PbZn4Te5 (I-4m2)

The starting structure is that of MgHg4Te5 (I-4m2), with Hg replaced by Zn and Mg replaced by Pb.

r2SCAN: meta-GGA DFT (VASP), gave the structure
HSE06: hybrid DFT (VASP), at the r2SCAN geometry
PBEsol: plane-wave DFT (Quantum ESPRESSO), relaxed for itself

Computing times, on virtual CPUs of a shared Intel Xeon server
Method | k-points | One run
r2SCAN (VASP) | 6×6×6 | not given
PBEsol (Quantum ESPRESSO) | 6×6×6 | 2.5 min on 8 CPUs
MS0 (VASP) | 6×6×6 | not given
PBE0 (VASP) | 3×3×3 | not given
HSE06 (VASP) | 3×3×3 | not given
One run is the wall time to compute the 10-atom cell from scratch, at fixed geometry with those k-points, plus any analysis of its bands, orbitals and charges, which differs between methods.

A machine-learned potential finds that this structure, once disturbed, distorts and gains at least 23 meV per atom. Spin-orbit coupling is left out of the properties listed below, though the crystal holds Pb and Te.

data_PbZn4Te5
_symmetry_space_group_name_H-M 'I-4m2'
_symmetry_Int_Tables_number 119
_cell_length_a 4.392
_cell_length_b 4.392
_cell_length_c 32.897
_cell_angle_alpha 90
_cell_angle_beta 90
_cell_angle_gamma 90
loop_
_atom_site_label
_atom_site_fract_x
_atom_site_fract_y
_atom_site_fract_z
Zn1 0 0 0.1131
Zn2 0 0 0.2956
Te1 0 0.5 0.25
Te2 0.5 0 0.1588
Te3 0 0.5 0.0677
Pb1 0 0 0.5

Band gap (eV): r2SCAN gives 1.06, HSE06 gives 1.38, PBEsol gives 0.73
Formation energy (eV/atom): r2SCAN gives −0.472, PBEsol gives −0.298
Volume per atom (Å³): r2SCAN gives 31.73, PBEsol gives 30.93
Harmonic-mean electron mass (m_e): r2SCAN gives 0.302, PBEsol gives 0.245

In r2SCAN the gap is indirect; the valence edge is mainly Te p. PBE0 typically makes a semiconductor's gap 0.5 eV too wide. The hybrid PBE0 in the program VASP disagrees on the band gap, giving 1.94 eV.

At 0 K, the machine-learned potential PET-OMat-S finds it unstable against strain.